Relaxed structures: InGa2Al3N6

One point defect at a time was put into InGa2Al3N6: Al vacancy (site 1 of 3); In-on-Ga antisite (site 2 of 2). The perfect cell has 36 atoms. Its lattice was held, and the atoms relaxed.

InGa2Al3N6 (Cm), relaxed in PBE (VASP):
{"group": "Cm", "cell": {"a": 11.916, "b": 3.222, "c": 7.658, "beta": 104.91}, "sites": [["Al", "2a", 0.054, 0.5, 0.1107], ["Al", "2a", 0.1091, 0.5, 0.7189], ["Al", "2a", 0.2193, 0, 0.4514], ["Ga", "2a", 0.392, 0.5, 0.7704], ["Ga", "2a", 0.4477, 0.5, 0.3947], ["In", "2a", 0.2761, 0, 0.0572], ["N", "2a", 0.0221, 0, 0.6518], ["N", "2a", 0.0729, 0, 0.2599], ["N", "2a", 0.1618, 0.5, 0.9709], ["N", "2a", 0.2326, 0.5, 0.5955], ["N", "2a", 0.3492, 0, 0.3445], ["N", "2a", 0.4131, 0, 0.9242]]}

A neutral Al vacancy (site 1 of 3) in InGa2Al3N6 (Cm), 36-atom cell, spin-polarized, relaxed in PBE (VASP):
35
Lattice="-1.9932 0 7.3944 -5.9581 -4.8331 -0.0188 5.9581 -4.8331 0.0188" pbc="T T T"
In 3.165 -6.442 0.375
In -2.785 -4.833 0.437
In 3.165 -3.224 0.375
Al 0.414 -8.06 0.833
Al 0.414 -1.606 0.833
Al 0.379 -4.833 0.858
N 0.334 -6.455 1.94
N -5.607 -4.833 1.919
N 0.334 -3.212 1.94
N -2.485 -8.046 2.505
N -2.485 -1.62 2.505
N -2.484 -4.833 2.555
Ga -1.406 -6.431 2.909
Ga 4.532 -4.833 2.933
Ga -1.406 -3.235 2.909
Al 1.713 -6.475 3.332
Al -4.248 -4.833 3.338
Al 1.713 -3.191 3.332
N 1.844 -4.833 4.28
N -4.366 -6.439 4.405
N -4.366 -3.227 4.405
N -1.157 -6.662 4.771
N -6.97 -4.833 4.793
N -1.157 -3.004 4.771
Al -0.099 -8.087 5.337
Al -0.099 -1.579 5.337
Ga -2.816 -6.438 5.712
Ga 3.18 -4.833 5.727
Ga -2.816 -3.228 5.712
N -2.876 -8.06 6.845
N -2.884 -4.833 6.839
N -2.876 -1.606 6.845
N -0.013 -8.072 7.197
N -0.013 -1.594 7.197
N -0.032 -4.833 7.335

A neutral In-on-Ga antisite (site 2 of 2) in InGa2Al3N6 (Cm), 36-atom cell, relaxed in PBE (VASP):
36
Lattice="-1.9932 0 7.3944 -5.9581 -4.8331 -0.0188 5.9581 -4.8331 0.0188" pbc="T T T"
In -2.786 -4.833 0.412
In 3.143 -6.457 0.46
In 3.143 -3.21 0.46
Al 0.427 -8.038 0.835
Al 0.416 -4.833 0.82
Al 0.427 -1.628 0.835
N 0.353 -6.443 1.927
N -5.587 -4.833 1.888
N 0.353 -3.224 1.927
N -2.482 -4.833 2.54
N -2.483 -8.065 2.559
N -2.483 -1.601 2.559
Ga -1.412 -6.446 2.918
Ga 4.581 -4.833 2.902
Ga -1.412 -3.22 2.918
Al 1.702 -6.444 3.327
Al -4.245 -4.833 3.333
Al 1.702 -3.223 3.327
N 1.472 -4.833 4.322
N -4.345 -6.458 4.387
N -4.345 -3.208 4.387
N -6.847 -4.833 4.732
N -1.045 -6.456 4.823
N -1.045 -3.21 4.823
Al -0.092 -8.041 5.307
Al -0.169 -4.833 5.307
Al -0.092 -1.625 5.307
Ga -2.82 -6.427 5.703
In 3.135 -4.833 5.699
Ga -2.82 -3.239 5.703
N -2.88 -4.833 6.833
N -2.903 -7.939 6.923
N -2.903 -1.728 6.923
N -0.02 -8.064 7.175
N -0.007 -4.833 7.176
N -0.02 -1.602 7.175
